Relaxed structures from a DFT study of interstitial Ru in La2O3 (P-3m1)

They can include metastable forms and reference structures, such as a clean host or a free molecule. Learned potentials proposed many of the starting structures, and made any amorphous part.

A periodic cell (La24O36Ru, charge +1, atomic moments summing to 1 μB), relaxed in r2SCAN:
61
Lattice="7.8705 0 -6.1266 -3.9353 6.8161 -6.1266 3.9353 6.8161 6.1266" pbc="T T T"
O 2.032 5.637 -8.289
O 6.099 5.824 -8.317
O 3.883 9.107 -8.262
La 4.067 4.584 -7.674
La 1.913 7.922 -7.658
La 5.784 8.034 -7.491
O -0.038 6.812 -6.373
O 5.939 3.453 -6.158
O 5.946 10.223 -6.166
O 3.939 6.819 -6.107
O 1.944 10.187 -6.055
O 7.858 13.592 -6.126
O 1.936 3.419 -6.046
O 7.919 6.829 -5.839
La -2.032 5.697 -4.772
La -0.063 9.147 -4.758
La 2.096 5.606 -4.722
La 3.94 2.262 -4.623
La 7.866 2.267 -4.568
La 5.97 5.717 -4.556
La 7.869 9.063 -4.551
La 5.919 12.471 -4.617
La 3.813 9.054 -4.538
O 5.889 1.108 -3.963
O 3.999 4.535 -3.95
O -2.015 7.965 -3.996
O 3.937 11.339 -3.973
O 7.894 4.531 -3.903
O 0.036 4.781 -3.884
O 1.781 7.813 -3.895
O 5.848 8.002 -3.923
O 7.925 11.371 -3.925
Ru 0.005 6.82 -3.042
O 0.021 2.316 -2.158
O 3.925 2.292 -2.184
O -0.027 8.861 -2.202
O 3.89 9.084 -2.16
O 1.928 12.457 -2.188
O 2.025 5.674 -2.089
O 5.928 5.715 -2.124
O 9.859 5.683 -2.132
O 7.877 9.116 -2.114
La 1.98 1.105 -1.541
La 3.952 4.558 -1.519
La 7.878 4.565 -1.464
La 5.896 7.984 -1.469
La 9.867 7.958 -1.471
La -0.013 11.268 -1.54
La 3.946 11.393 -1.537
La 0.074 4.493 -1.327
La 2.041 7.942 -1.314
O 1.973 3.411 0.021
O 7.874 6.819 0.021
O 3.958 6.862 0.038
O 1.972 10.229 0.019
La 5.884 5.683 1.511
La 1.966 5.722 1.581
La 3.958 9.19 1.582
O 3.923 4.508 2.198
O 2.017 8.002 2.227
O 5.893 7.96 2.171
